Relaxed structures: CdHgSe2

Superlattices of CdHgSe2 and PbHgSe2 were built with (0001) interfaces. Each has n planes of Cd and then n of Pb, and n was varied. Each stands free: its atoms and lattice relaxed, so the two kinds of layer share one in-plane lattice. The two pure crystals are given unstrained, in the same structure.

CdPbHg2Se4 (P3m1), 2 + 2 superlattice, unstable to distortion according to a learned potential, relaxed in PBEsol (VASP):
{"group": "P3m1", "cell": {"a": 4.354, "c": 30.172}, "sites": [["Cd", "1a", 0, 0, 0.7586], ["Cd", "1a", 0, 0, 0.9911], ["Hg", "1c", "2/3", "1/3", 0.1071], ["Hg", "1c", "2/3", "1/3", 0.3748], ["Hg", "1c", "2/3", "1/3", 0.6431], ["Hg", "1c", "2/3", "1/3", 0.8752], ["Pb", "1a", 0, 0, 0.243], ["Pb", "1a", 0, 0, 0.5103], ["Se", "1a", 0, 0, 0.0801], ["Se", "1a", 0, 0, 0.3466], ["Se", "1a", 0, 0, 0.6142], ["Se", "1a", 0, 0, 0.8475], ["Se", "1c", "2/3", "1/3", 0.197], ["Se", "1c", "2/3", "1/3", 0.4643], ["Se", "1c", "2/3", "1/3", 0.7323], ["Se", "1c", "2/3", "1/3", 0.9648]]}
